Relaxed structures: CaAg5

One point defect at a time was put into CaAg5: Ca vacancy; Ag vacancy (16-fold site). The perfect cell has 24 atoms. Its lattice was held, and the atoms relaxed.

CaAg5 (F-43m), relaxed in PBEsol (VASP):
{"group": "F-43m", "cell": {"a": 7.728}, "sites": [["Ag", "4d", 0.25, 0.25, 0.75], ["Ag", "16e", 0.1246, 0.1246, 0.3754], ["Ca", "4a", 0, 0, 0]]}

CaAg5 (F-43m), relaxed in vdW-DF2 (VASP):
{"group": "F-43m", "cell": {"a": 8.154}, "sites": [["Ag", "4d", 0.25, 0.25, 0.75], ["Ag", "16e", 0.1247, 0.1247, 0.3753], ["Ca", "4a", 0, 0, 0]]}

CaAg5 (F-43m), relaxed in AM05 (SIESTA):
{"group": "F-43m", "cell": {"a": 7.757}, "sites": [["Ag", "4d", 0.25, 0.25, 0.75], ["Ag", "16e", 0.1247, 0.1247, 0.3753], ["Ca", "4a", 0, 0, 0]]}

A neutral Ca vacancy in CaAg5 (F-43m), 24-atom cell, relaxed in r2SCAN (VASP):
{"group": "P-43m", "cell": {"a": 7.823}, "sites": [["Ag", "4e", 0.2463, 0.2463, 0.7537], ["Ag", "4e", 0.375, 0.375, 0.375], ["Ag", "12i", 0.1235, 0.1235, 0.3734], ["Ca", "3c", 0, 0.5, 0.5]]}

A neutral Ca vacancy in CaAg5 (F-43m), 24-atom cell, relaxed in PBEsol (VASP):
{"group": "P-43m", "cell": {"a": 7.728}, "sites": [["Ag", "4e", 0.2466, 0.2466, 0.7534], ["Ag", "4e", 0.375, 0.375, 0.375], ["Ag", "12i", 0.1234, 0.1234, 0.3733], ["Ca", "3c", 0, 0.5, 0.5]]}

A neutral Ca vacancy in CaAg5 (F-43m), 24-atom cell, relaxed in vdW-DF2 (VASP):
{"group": "P-43m", "cell": {"a": 8.154}, "sites": [["Ag", "4e", 0.2489, 0.2489, 0.7511], ["Ag", "4e", 0.3749, 0.3749, 0.3749], ["Ag", "12i", 0.1242, 0.1242, 0.3744], ["Ca", "3c", 0, 0.5, 0.5]]}

A neutral Ca vacancy in CaAg5 (F-43m), 24-atom cell, relaxed in AM05 (SIESTA):
{"group": "P-43m", "cell": {"a": 7.757}, "sites": [["Ag", "4e", 0.25, 0.25, 0.75], ["Ag", "4e", 0.3749, 0.3749, 0.3749], ["Ag", "12i", 0.1237, 0.1237, 0.3737], ["Ca", "3c", 0, 0.5, 0.5]]}
